KCuI2 (I-42d)

KCuI2 was derived from KCuH2 (I-42d) by replacing H by I.

The geometry is from HSE06 (our DFT code, 420 eV cutoff) under symmetry constraints. Values from r2SCAN (our DFT code) and the hybrid HSE12+SOC (our DFT code) follow a separate relaxation.

Computing times, on virtual CPUs of a shared AMD EPYC server
Method | k-points | One run
HSE06 (our DFT code) | 5×5×5 | 95 s on 6 CPUs
r2SCAN (our DFT code) | 5×5×5 | 87 s on 1 CPU
mBJ (VASP) | 5×5×5 | not given
HSE12+SOC (our DFT code) | 3×3×3 | 3.4 min on 6 CPUs
One run is the wall time to compute the 8-atom cell from scratch, at fixed geometry with those k-points, plus any analysis of its bands, orbitals and charges, which differs between methods. Semilocal runs correct the energies, forces and stresses of HSE12+SOC (our DFT code) for a coarse k-mesh, and a single run's time leaves them out.

The cell's proportions changed by 27% as it relaxed. A machine-learned potential finds that this structure, once disturbed, distorts and gains at least 11 meV per atom. The formation energy's elemental references include the I2 molecule. HSE12 is a refit of the screened hybrid HSE06, with more exact exchange.

The crystal is tetragonal (I-42d). Its primitive cell in JSON:
{"lattice_angstrom": [[-3.9576, 3.9576, 4.7662], [3.9576, -3.9576, 4.7662], [3.9576, 3.9576, -4.7662]], "species": ["I", "I", "I", "I", "K", "K", "Cu", "Cu"], "fractional": [[0.375, 0.459, 0.584], [0.541, 0.125, 0.916], [0.875, 0.791, 0.416], [0.209, 0.625, 0.084], [0.0, 0.0, 0.0], [0.75, 0.25, 0.5], [0.5, 0.5, 0.0], [0.25, 0.75, 0.5]]}

At 0 K, HSE06 finds no imaginary vibration at the zone centre, though PBEsol in our DFT code finds it unstable against strain.

Property | HSE06 | r2SCAN | HSE12+SOC
Band gap (eV) | 2.83 | 1.98 | 3.13
Formation energy (eV/atom) | −1.015 | −1.007 | n/a
Volume per atom (Å³) | 37.33 | 35.37 | 37.41
Harmonic-mean electron mass (m_e) | n/a | 0.275 | 0.278

In HSE06 the gap is direct. mBJ in the program VASP disagrees on the harmonic-mean electron mass, giving 0.372 m_e. PBEsol+D3(BJ) in the program Quantum ESPRESSO has no result, as it relaxes the crystal to another structure. MS1 in the program VASP has no result, as its relaxation didn't settle in 14 steps.